Relaxed structures: YMnCuP2

In YMnCuP2, every P atom was replaced by As or Sb. Each began in the structure of YMnCuP2, and the atoms and the lattice relaxed within its symmetry.

YMnCuP2 (I-4m2), spin-polarized, not the ground state, relaxed in WC (GPAW):
{"group": "I-4m2", "cell": {"a": 3.813, "c": 9.965}, "sites": [["Cu", "2d", 0, 0.5, 0.75], ["Mn", "2c", 0, 0.5, 0.25], ["P", "4e", 0, 0, 0.3784], ["Y", "2a", 0, 0, 0]]}

YMnCuP2 (I-4m2), spin-polarized, not the ground state, relaxed in r2SCAN (VASP) (doubtful):
{"group": "I-4m2", "cell": {"a": 3.795, "c": 11.23}, "sites": [["Cu", "2d", 0, 0.5, 0.75], ["Mn", "2c", 0, 0.5, 0.25], ["P", "4e", 0, 0, 0.3765], ["Y", "2a", 0, 0, 0]]}

YMnCuAs2 (I-4m2), spin-polarized, not the ground state, unstable to distortion according to a learned potential, relaxed in r2SCAN (VASP) (doubtful):
{"group": "I-4m2", "cell": {"a": 3.854, "c": 12.429}, "sites": [["As", "4e", 0, 0, 0.3794], ["Cu", "2d", 0, 0.5, 0.75], ["Mn", "2c", 0, 0.5, 0.25], ["Y", "2a", 0, 0, 0]]}

YMnCuSb2 (I-4m2), spin-polarized, not the ground state, unstable to distortion according to a learned potential, relaxed in WC (GPAW):
{"group": "I-4m2", "cell": {"a": 3.986, "c": 13.032}, "sites": [["Cu", "2d", 0, 0.5, 0.75], ["Mn", "2c", 0, 0.5, 0.25], ["Sb", "4e", 0, 0, 0.3798], ["Y", "2a", 0, 0, 0]]}

YMnCuSb2 (I-4m2), spin-polarized, not the ground state, unstable to distortion according to a learned potential, relaxed in r2SCAN (VASP) (doubtful):
{"group": "I-4m2", "cell": {"a": 3.999, "c": 13.948}, "sites": [["Cu", "2d", 0, 0.5, 0.75], ["Mn", "2c", 0, 0.5, 0.25], ["Sb", "4e", 0, 0, 0.3802], ["Y", "2a", 0, 0, 0]]}

YMnCuAs2 (I-4m2), held on the lattice of YMnCuP2, spin-polarized, relaxed in PBEsol (VASP):
{"group": "I-4m2", "cell": {"a": 3.804, "c": 9.906}, "sites": [["As", "4e", 0, 0, 0.378], ["Cu", "2d", 0, 0.5, 0.75], ["Mn", "2c", 0, 0.5, 0.25], ["Y", "2a", 0, 0, 0]]}

YMnCuAs2 (I-4m2), held on the lattice of YMnCuP2, spin-polarized, relaxed in r2SCAN (VASP) (doubtful):
{"group": "I-4m2", "cell": {"a": 3.795, "c": 11.229}, "sites": [["As", "4e", 0, 0, 0.3813], ["Cu", "2d", 0, 0.5, 0.75], ["Mn", "2c", 0, 0.5, 0.25], ["Y", "2a", 0, 0, 0]]}
